Relaxed structures: Sb2BiBrI2

Films of Sb2BiBrI2 with (100) faces were cut to different thicknesses. Each has the bulk's composition, and bare surfaces. Indices refer to the conventional cell of the ordered crystal (P21). The in-plane lattice was held at the bulk's, and all atoms relaxed.

The (100) surface of Sb2BiBrI2 (P21), 8.7 Å film, relaxed in PBE:
24
Lattice="9.9944 0 0 0 10.3109 0 0 0 19.5011" pbc="T T F"
I 0.781 9.385 4.494
Bi 9.369 6.097 6.054
Br 5.214 1.358 6.229
Sb 8.843 8.997 6.566
I 2.056 3.584 6.793
Sb 7.125 4.219 6.862
Sb 1.561 6.235 8.064
I 8.546 2.413 8.43
Sb 3.983 2.118 8.452
Br 0.696 9.249 8.485
I 6.68 8.214 8.75
Bi 5.112 4.972 8.974
Bi 0.115 5.339 10.527
I 1.682 2.097 10.751
Br 5.693 1.062 11.016
Sb 8.98 8.193 11.049
I 3.549 7.898 11.071
Sb 6.559 4.076 11.438
Sb 2.128 6.092 12.639
I 7.053 6.727 12.708
Sb 3.846 1.314 12.935
Br 0.216 8.952 13.272
Bi 4.372 4.214 13.447
I 5.778 0.926 15.008
